Relaxed structures: PrTeCl

In PrTeCl, every Te atom was replaced by S or Se. Each began in the structure of PrTeCl, and the atoms and the lattice relaxed within its symmetry.

PrTeCl (P4/nmm), spin-polarized, relaxed in PBEsol (VASP):
{"group": "P4/nmm", "origin": 2, "cell": {"a": 4.398, "c": 8.12}, "sites": [["Cl", "2a", 0.25, 0.75, 0], ["Pr", "2c", 0.25, 0.25, 0.7623], ["Te", "2c", 0.25, 0.25, 0.3642]]}

PrTeCl (P4/nmm), spin-polarized, relaxed in r2SCAN (VASP):
{"group": "P4/nmm", "origin": 2, "cell": {"a": 4.49, "c": 8.247}, "sites": [["Cl", "2a", 0.25, 0.75, 0], ["Pr", "2c", 0.25, 0.25, 0.7615], ["Te", "2c", 0.25, 0.25, 0.3623]]}

PrSCl (P4/nmm), spin-polarized, relaxed in PBEsol (VASP):
{"group": "P4/nmm", "origin": 2, "cell": {"a": 4.169, "c": 7.436}, "sites": [["Cl", "2a", 0.25, 0.75, 0], ["Pr", "2c", 0.25, 0.25, 0.7304], ["S", "2c", 0.25, 0.25, 0.3588]]}

PrSCl (P4/nmm), spin-polarized, relaxed in r2SCAN (VASP):
{"group": "P4/nmm", "origin": 2, "cell": {"a": 4.249, "c": 7.578}, "sites": [["Cl", "2a", 0.25, 0.75, 0], ["Pr", "2c", 0.25, 0.25, 0.7322], ["S", "2c", 0.25, 0.25, 0.3597]]}

PrSeCl (P4/nmm), spin-polarized, relaxed in r2SCAN (VASP):
{"group": "P4/nmm", "origin": 2, "cell": {"a": 4.335, "c": 7.803}, "sites": [["Cl", "2a", 0.25, 0.75, 0], ["Pr", "2c", 0.25, 0.25, 0.7423], ["Se", "2c", 0.25, 0.25, 0.3593]]}

PrSeCl (P4/nmm), held on the lattice of PrTeCl, spin-polarized, relaxed in PBEsol (VASP):
{"group": "P4/nmm", "origin": 2, "cell": {"a": 4.398, "c": 8.12}, "sites": [["Cl", "2a", 0.25, 0.75, 0], ["Pr", "2c", 0.25, 0.25, 0.7443], ["Se", "2c", 0.25, 0.25, 0.3622]]}

PrSeCl (P4/nmm), held on the lattice of PrTeCl, spin-polarized, relaxed in r2SCAN (VASP):
{"group": "P4/nmm", "origin": 2, "cell": {"a": 4.49, "c": 8.247}, "sites": [["Cl", "2a", 0.25, 0.75, 0], ["Pr", "2c", 0.25, 0.25, 0.7442], ["Se", "2c", 0.25, 0.25, 0.3621]]}
